Co2NiCuAl4 (Pmm2)

The starting structure is that of NiAl (Pm-3m), with 1/2 of the Ni replaced by Co and 1/4 of the Ni replaced by Cu in one ordered arrangement.

How was it computed?
PBEsol: plane-wave DFT (our DFT code), gave the structure
HSE06: hybrid DFT (our DFT code), relaxed for itself
MACE-MPA-0: machine-learned potential, relaxed for itself
r2SCAN: meta-GGA DFT (our DFT code), relaxed for itself

Computing times, on virtual CPUs of a shared AMD EPYC server
Method | k-points | One run
PBEsol (our DFT code) | 12×9×4 | 54 s on 1 CPU
OFR2 (VASP) | 12×9×4 | not given
r2SCAN (our DFT code) | 12×9×4 | 51 s on 1 CPU
HSE06 (our DFT code) | 10×7×3 | 94 s on 2 CPUs
HISS (our DFT code) | 10×7×3 | 68 s on 2 CPUs
MACE-MPA-0 | n/a | under 1 s on 1 CPU
One run is the wall time to compute the 8-atom cell from scratch, at fixed geometry with those k-points, plus any analysis of its bands, orbitals and charges, which differs between methods.

The properties listed below are for a state with no moment on Co or Ni. HSE06 tends to make a metal's bands too wide and its moments too large, so a GGA is often nearer to measurement. The density of states is a broadened average over interpolated bands, and can be 20% or more from the value at the Fermi level itself.

Where are the atoms?
The crystal is orthorhombic (Pmm2). Its primitive cell in POSCAR format:
Co2NiCuAl4
1.0
2.8326 0 0
0 4.063 0
0 0 8.165
Al Co Ni Cu
4 2 1 1
Direct
0.5 0 0.259
0.5 0.5 0.4969
0.5 0 0.7427
0.5 0.5 0.0015
0 0.5 0.2502
0 0 0.5003
0 0.5 0.7463
0 0 0.003

What does the calculation predict?
Property | PBEsol | HSE06 | MACE-MPA-0 | r2SCAN
Formation energy (eV/atom) | −0.534 | −0.445 | −0.523 | −0.495
Volume per atom (Å³) | 11.75 | 11.74 | 12.02 | 11.76
Bulk modulus (GPa) | 172 | 173 | 170 | 176
Density of states at E_F (states/eV per atom) | 0.39 | 0.17 | n/a | 0.34
Shear modulus (GPa) | 92 | 106 | 76 | 100
Debye temperature from elasticity (K) | 563 | 603 | 518 | 588
Highest phonon at Γ (cm⁻¹) | 371 | 376 | 347 | 377

It has no band gap in PBEsol. It has none in HSE06 or HISS either. The force field EAM disagrees on the volume per atom, giving 13.27 Å³.

What is known of its stability?
At 0 K, PBEsol finds no imaginary vibration at the zone centre.